Relaxed structures: Mg5Ag2Zn

In Mg5Ag2Zn, one Zn atom in 4 was replaced by Li or Ni. All runs used one cell of 32 atoms, in which the atoms and the lattice relaxed.

Mg5Ag2Zn (Pbam), relaxed in HISS:
{"group": "Pbam", "cell": {"a": 5.908, "b": 11.237, "c": 4.663}, "sites": [["Ag", "4h", 0.1415, 0.1263, 0.5], ["Mg", "2a", 0, 0, 0], ["Mg", "4g", 0.1338, 0.7353, 0], ["Mg", "4h", 0.1559, 0.3855, 0.5], ["Zn", "2c", 0, 0.5, 0]]}

Li substituting for Zn in Mg5Ag2Zn (Pbam), 1 in 4, relaxed in r2SCAN:
{"group": "C2/m", "cell": {"a": 11.714, "b": 9.217, "c": 11.21, "beta": 90.33}, "sites": [["Ag", "8j", 0.072, 0.2499, 0.1265], ["Ag", "8j", 0.1725, 0.2455, 0.6264], ["Li", "2c", 0, 0, 0.5], ["Mg", "2a", 0, 0, 0], ["Mg", "2b", 0, 0.5, 0], ["Mg", "4i", 0.0636, 0.5, 0.735], ["Mg", "4i", 0.0645, 0, 0.7391], ["Mg", "4i", 0.1856, 0, 0.2369], ["Mg", "4i", 0.1862, 0.5, 0.232], ["Mg", "4i", 0.2449, 0.5, 0.5004], ["Mg", "8j", 0.0822, 0.2538, 0.3842], ["Mg", "8j", 0.1712, 0.2522, 0.886], ["Zn", "2d", 0, 0.5, 0.5], ["Zn", "4i", 0.2442, 0, 0.001]]}

Li substituting for Zn in Mg5Ag2Zn (Pbam), 1 in 4, relaxed in PBEsol:
{"group": "C2/m", "cell": {"a": 11.671, "b": 9.156, "c": 11.179, "beta": 90.41}, "sites": [["Ag", "8j", 0.0731, 0.25, 0.1262], ["Ag", "8j", 0.1716, 0.2455, 0.6264], ["Li", "2c", 0, 0, 0.5], ["Mg", "2a", 0, 0, 0], ["Mg", "2b", 0, 0.5, 0], ["Mg", "4i", 0.0627, 0.5, 0.735], ["Mg", "4i", 0.0632, 0, 0.7388], ["Mg", "4i", 0.1865, 0, 0.2368], ["Mg", "4i", 0.1872, 0.5, 0.2321], ["Mg", "4i", 0.2451, 0.5, 0.5006], ["Mg", "8j", 0.0828, 0.2534, 0.3841], ["Mg", "8j", 0.1705, 0.252, 0.8858], ["Zn", "2d", 0, 0.5, 0.5], ["Zn", "4i", 0.2446, 0, 0.0011]]}

Li substituting for Zn in Mg5Ag2Zn (Pbam), 1 in 4, relaxed in HSE06:
{"group": "C2/m", "cell": {"a": 11.799, "b": 9.309, "c": 11.276, "beta": 90.3}, "sites": [["Ag", "8j", 0.0721, 0.25, 0.1248], ["Ag", "8j", 0.173, 0.246, 0.6249], ["Li", "2c", 0, 0, 0.5], ["Mg", "2a", 0, 0, 0], ["Mg", "2b", 0, 0.5, 0], ["Mg", "4i", 0.0649, 0.5, 0.7356], ["Mg", "4i", 0.0655, 0, 0.7385], ["Mg", "4i", 0.1844, 0, 0.2377], ["Mg", "4i", 0.1847, 0.5, 0.2333], ["Mg", "4i", 0.2456, 0.5, 0.5003], ["Mg", "8j", 0.0813, 0.253, 0.3833], ["Mg", "8j", 0.1716, 0.2518, 0.8845], ["Zn", "2d", 0, 0.5, 0.5], ["Zn", "4i", 0.2448, 0, 0.0009]]}

Ni substituting for Zn in Mg5Ag2Zn (Pbam), 1 in 4, relaxed in r2SCAN:
{"group": "C2/m", "cell": {"a": 11.669, "b": 9.132, "c": 11.166, "beta": 90.38}, "sites": [["Ag", "8j", 0.0731, 0.2512, 0.87], ["Ag", "8j", 0.1763, 0.251, 0.3715], ["Mg", "2a", 0, 0, 0], ["Mg", "2b", 0, 0.5, 0], ["Mg", "4i", 0.0613, 0, 0.2742], ["Mg", "4i", 0.0629, 0.5, 0.2655], ["Mg", "4i", 0.1867, 0.5, 0.761], ["Mg", "4i", 0.1869, 0, 0.7649], ["Mg", "4i", 0.2397, 0, 0.5008], ["Mg", "8j", 0.0788, 0.2428, 0.6087], ["Mg", "8j", 0.1698, 0.2487, 0.1137], ["Ni", "2c", 0, 0, 0.5], ["Zn", "2d", 0, 0.5, 0.5], ["Zn", "4i", 0.2481, 0.5, 0.9994]]}

Ni substituting for Zn in Mg5Ag2Zn (Pbam), 1 in 4, relaxed in PBEsol:
{"group": "C2/m", "cell": {"a": 11.632, "b": 9.069, "c": 11.137, "beta": 90.41}, "sites": [["Ag", "8j", 0.0741, 0.2513, 0.87], ["Ag", "8j", 0.176, 0.2512, 0.3715], ["Mg", "2a", 0, 0, 0], ["Mg", "2b", 0, 0.5, 0], ["Mg", "4i", 0.0605, 0, 0.2743], ["Mg", "4i", 0.0621, 0.5, 0.2656], ["Mg", "4i", 0.1876, 0.5, 0.7606], ["Mg", "4i", 0.1878, 0, 0.7651], ["Mg", "4i", 0.2394, 0, 0.5008], ["Mg", "8j", 0.079, 0.2427, 0.6087], ["Mg", "8j", 0.1691, 0.2486, 0.1139], ["Ni", "2c", 0, 0, 0.5], ["Zn", "2d", 0, 0.5, 0.5], ["Zn", "4i", 0.2478, 0.5, 0.9992]]}

Ni substituting for Zn in Mg5Ag2Zn (Pbam), 1 in 4, relaxed in HSE06:
{"group": "C2/m", "cell": {"a": 11.768, "b": 9.208, "c": 11.238, "beta": 90.35}, "sites": [["Ag", "8j", 0.0734, 0.2514, 0.8713], ["Ag", "8j", 0.1776, 0.252, 0.3725], ["Mg", "2a", 0, 0, 0], ["Mg", "2b", 0, 0.5, 0], ["Mg", "4i", 0.0621, 0, 0.2754], ["Mg", "4i", 0.0639, 0.5, 0.2649], ["Mg", "4i", 0.1857, 0.5, 0.7589], ["Mg", "4i", 0.1862, 0, 0.7651], ["Mg", "4i", 0.237, 0, 0.5009], ["Mg", "8j", 0.0775, 0.2414, 0.609], ["Mg", "8j", 0.1699, 0.2484, 0.1149], ["Ni", "2c", 0, 0, 0.5], ["Zn", "2d", 0, 0.5, 0.5], ["Zn", "4i", 0.2477, 0.5, 0.9987]]}

Ni substituting for Zn in Mg5Ag2Zn (Pbam), 1 in 4, relaxed in HISS:
{"group": "C2/m", "cell": {"a": 11.766, "b": 9.23, "c": 11.234, "beta": 90.32}, "sites": [["Ag", "8j", 0.0735, 0.2515, 0.8724], ["Ag", "8j", 0.1774, 0.252, 0.3734], ["Mg", "2a", 0, 0, 0], ["Mg", "2b", 0, 0.5, 0], ["Mg", "4i", 0.0625, 0, 0.2758], ["Mg", "4i", 0.0643, 0.5, 0.2651], ["Mg", "4i", 0.1853, 0.5, 0.7591], ["Mg", "4i", 0.1858, 0, 0.7654], ["Mg", "4i", 0.2369, 0, 0.501], ["Mg", "8j", 0.0772, 0.2414, 0.6092], ["Mg", "8j", 0.1703, 0.2484, 0.1151], ["Ni", "2c", 0, 0, 0.5], ["Zn", "2d", 0, 0.5, 0.5], ["Zn", "4i", 0.2477, 0.5, 0.9986]]}
